Relaxed structures: GaAs

In strained GaAs, one As atom in 36 was replaced by S or Bi. All runs used one cell of 72 atoms, in which the atoms and the lattice normal to the strained plane relaxed.

GaAs (P63mc), under -1.2% of biaxial strain in the (0001) plane, relaxed in PBE:
{"group": "P6_3mc", "cell": {"a": 4.001, "c": 6.696}, "sites": [["As", "2b", "1/3", "2/3", 0.873], ["Ga", "2b", "1/3", "2/3", 0.501]]}

S substituting for As in GaAs (P63mc), under -1.2% of biaxial strain in the (0001) plane, 1 in 36, relaxed in PBE:
{"group": "P3m1", "cell": {"a": 12.004, "c": 13.363}, "sites": [["As", "1a", 0, 0, 0.6877], ["As", "1b", "1/3", "2/3", 0.1864], ["As", "1b", "1/3", "2/3", 0.6868], ["As", "1c", "2/3", "1/3", 0.1861], ["As", "1c", "2/3", "1/3", 0.687], ["As", "3d", 0.1105, 0.221, 0.4363], ["As", "3d", 0.1113, 0.5557, 0.9364], ["As", "3d", 0.1113, 0.5557, 0.437], ["As", "3d", 0.1117, 0.2233, 0.9388], ["As", "3d", 0.4447, 0.2224, 0.9358], ["As", "3d", 0.4447, 0.2224, 0.4374], ["As", "6e", 0.0004, 0.3331, 0.6867], ["As", "6e", 0.3338, 0.0015, 0.1863], ["Ga", "1a", 0, 0, 0.5015], ["Ga", "1a", 0, 0, 0.9974], ["Ga", "1b", "1/3", "2/3", 0.0001], ["Ga", "1b", "1/3", "2/3", 0.5006], ["Ga", "1c", "2/3", "1/3", 0.5012], ["Ga", "1c", "2/3", "1/3", 0.9994], ["Ga", "3d", 0.111, 0.2219, 0.751], ["Ga", "3d", 0.1111, 0.5556, 0.7497], ["Ga", "3d", 0.1118, 0.5559, 0.251], ["Ga", "3d", 0.1121, 0.2241, 0.2501], ["Ga", "3d", 0.4442, 0.2221, 0.7494], ["Ga", "3d", 0.4455, 0.2228, 0.2516], ["Ga", "6e", 0, 0.3333, 0.5001], ["Ga", "6e", 0.3348, 0.001, 0.9998], ["S", "1a", 0, 0, 0.1867]]}

Bi substituting for As in GaAs (P63mc), under -1.2% of biaxial strain in the (0001) plane, 1 in 36, relaxed in PBE:
{"group": "P3m1", "cell": {"a": 12.004, "c": 13.452}, "sites": [["As", "1a", 0, 0, 0.6851], ["As", "1b", "1/3", "2/3", 0.187], ["As", "1b", "1/3", "2/3", 0.6864], ["As", "1c", "2/3", "1/3", 0.1873], ["As", "1c", "2/3", "1/3", 0.6867], ["As", "3d", 0.1113, 0.5557, 0.4359], ["As", "3d", 0.1114, 0.5557, 0.9369], ["As", "3d", 0.1125, 0.2251, 0.4399], ["As", "3d", 0.1126, 0.2253, 0.9319], ["As", "3d", 0.4443, 0.2221, 0.4366], ["As", "3d", 0.4446, 0.2223, 0.9373], ["As", "6e", 0.3351, 0.0009, 0.6866], ["As", "6e", 0.3354, 0, 0.1863], ["Bi", "1a", 0, 0, 0.1841], ["Ga", "1a", 0, 0, 0.499], ["Ga", "1a", 0, 0, 0.9847], ["Ga", "1b", "1/3", "2/3", 0.0015], ["Ga", "1b", "1/3", "2/3", 0.5005], ["Ga", "1c", "2/3", "1/3", 0.0018], ["Ga", "1c", "2/3", "1/3", 0.5005], ["Ga", "3d", 0.1106, 0.5553, 0.25], ["Ga", "3d", 0.1116, 0.5558, 0.7514], ["Ga", "3d", 0.112, 0.2239, 0.7472], ["Ga", "3d", 0.1184, 0.2369, 0.2561], ["Ga", "3d", 0.4441, 0.222, 0.251], ["Ga", "3d", 0.4449, 0.2225, 0.7516], ["Ga", "6e", 0.0003, 0.3332, 0.0004], ["Ga", "6e", 0.3351, 0.0005, 0.5017]]}
